Relaxed structures: RhPSe

In RhPSe, every Se atom was replaced by S or Te. Each began in the structure of RhPSe, and the atoms and the lattice relaxed within its symmetry.

RhPSe (P213), relaxed in LDA (ABINIT):
{"group": "P2_13", "cell": {"a": 5.744}, "sites": [["P", "4a", 0.1153, 0.8847, 0.3847], ["Rh", "4a", 0.0128, 0.0128, 0.0128], ["Se", "4a", 0.1167, 0.6167, 0.8833]]}

RhPS (P213), relaxed in r2SCAN (VASP):
{"group": "P2_13", "cell": {"a": 5.661}, "sites": [["P", "4a", 0.1093, 0.8907, 0.3907], ["Rh", "4a", 0.0066, 0.0066, 0.0066], ["S", "4a", 0.1098, 0.6098, 0.8902]]}

RhPS (P213), relaxed in LDA (ABINIT):
{"group": "P2_13", "cell": {"a": 5.584}, "sites": [["P", "4a", 0.1114, 0.8886, 0.3886], ["Rh", "4a", 0.0043, 0.0043, 0.0043], ["S", "4a", 0.1112, 0.6112, 0.8888]]}

RhPTe (P213), relaxed in PBEsol (VASP):
{"group": "P2_13", "cell": {"a": 6.009}, "sites": [["P", "4a", 0.1197, 0.8803, 0.3803], ["Rh", "4a", 0.0202, 0.0202, 0.0202], ["Te", "4a", 0.1223, 0.6223, 0.8777]]}

RhPTe (P213), relaxed in LDA (ABINIT):
{"group": "P2_13", "cell": {"a": 5.981}, "sites": [["P", "4a", 0.1197, 0.8803, 0.3803], ["Rh", "4a", 0.0207, 0.0207, 0.0207], ["Te", "4a", 0.1225, 0.6225, 0.8775]]}

RhPS (P213), held on the lattice of RhPSe, relaxed in r2SCAN (VASP):
{"group": "P2_13", "cell": {"a": 5.825}, "sites": [["P", "4a", 0.108, 0.892, 0.392], ["Rh", "4a", 0.0089, 0.0089, 0.0089], ["S", "4a", 0.1085, 0.6085, 0.8915]]}

RhPS (P213), held on the lattice of RhPSe, relaxed in PBEsol (VASP):
{"group": "P2_13", "cell": {"a": 5.779}, "sites": [["P", "4a", 0.1101, 0.8899, 0.3899], ["Rh", "4a", 0.0065, 0.0065, 0.0065], ["S", "4a", 0.1101, 0.6101, 0.8899]]}

RhPS (P213), held on the lattice of RhPSe, relaxed in LDA (ABINIT):
{"group": "P2_13", "cell": {"a": 5.744}, "sites": [["P", "4a", 0.1106, 0.8894, 0.3894], ["Rh", "4a", 0.0061, 0.0061, 0.0061], ["S", "4a", 0.1104, 0.6104, 0.8896]]}
